Relaxed structures: MnFe2Si

In MnFe2Si, one Mn atom in 8 was replaced by Mg or Cu. All runs used one cell of 32 atoms, in which the atoms and the lattice relaxed.

Mg substituting for Mn in MnFe2Si (Fm-3m), 1 in 8, spin-polarized, relaxed in PBEsol (VASP):
{"group": "Fm-3m", "cell": {"a": 11.064}, "sites": [["Fe", "32f", 0.1256, 0.1256, 0.3744], ["Fe", "32f", 0.1283, 0.1283, 0.1283], ["Mg", "4a", 0, 0, 0], ["Mn", "4b", 0, 0, 0.5], ["Mn", "24d", 0, 0.25, 0.25], ["Si", "8c", 0.25, 0.25, 0.25], ["Si", "24e", 0, 0, 0.2511]]}

Cu substituting for Mn in MnFe2Si (Fm-3m), 1 in 8, spin-polarized, relaxed in PBEsol (VASP):
{"group": "Fm-3m", "cell": {"a": 11.036}, "sites": [["Cu", "4a", 0, 0, 0], ["Fe", "32f", 0.1252, 0.1252, 0.3748], ["Fe", "32f", 0.127, 0.127, 0.127], ["Mn", "4b", 0, 0, 0.5], ["Mn", "24d", 0, 0.25, 0.25], ["Si", "8c", 0.25, 0.25, 0.25], ["Si", "24e", 0, 0, 0.2495]]}
